Orthorhombic Sn3SSe2 from first principles

Sn3SSe2 was built from Ge3SSe2 (Immm; itself made from GeSe by substitution) by replacing Ge by Sn.

We optimised the atoms and lattice with plane-wave PBE, keeping the symmetry. For comparison we relaxed it with the machine-learned potential PET-MAD-S 1.6.

Computing times, on virtual CPUs of a shared Intel Xeon (Granite Rapids) server
Method | k-points | One run
PBE | 7×7×7 | 77 s on 1 CPU
r2SCAN | 7×7×7 | 93 s on 1 CPU
HSE06 | 4×4×4 | 3.4 min on 1 CPU
PET-MAD-S 1.6 | n/a | under 1 s on 1 CPU
One run is the wall time to compute the 6-atom cell from scratch, at fixed geometry with those k-points, plus any analysis of its bands, orbitals and charges, which differs between methods.

The formation energy's elemental references include the S8 molecule.

data_Sn3SSe2
_symmetry_space_group_name_H-M 'Immm'
_symmetry_Int_Tables_number 71
_cell_length_a 4.236
_cell_length_b 6
_cell_length_c 12.701
_cell_angle_alpha 90
_cell_angle_beta 90
_cell_angle_gamma 90
loop_
_atom_site_label
_atom_site_fract_x
_atom_site_fract_y
_atom_site_fract_z
S1 0.5 0 0
Sn1 0 0 0.1601
Sn2 0 0 0.5
Se1 0 0.5 0.1686

Sn has 2 S at 2.94 to 3.00 and 4 Se at 3.00 to 3.04 Å.

The polar vibrations of monochalcogenides of Ge, Sn or Pb are sensitive to the pseudopotential, the basis and, with a narrow gap or none, the k-mesh. Under one functional, two programs can differ on them by tens of cm⁻¹, and even on whether the cell is stable, so a difference between methods needn't come from the functional. At 0 K, PBE finds it unstable, with imaginary vibration at the zone centre (down to 78i cm⁻¹).

Property | Method and value
Formation energy (eV/atom) | PBE gives −0.422, PET-MAD-S 1.6 gives −0.415
Volume per atom (Å³) | PBE gives 26.90, PET-MAD-S 1.6 gives 26.53
Bulk modulus (GPa) | PBE gives 50
Shear modulus (GPa) | PBE gives 29
Debye temperature from elasticity (K) | PBE gives 251
Highest TO phonon at Γ (cm⁻¹) | PBE gives 163, PET-MAD-S 1.6 gives 162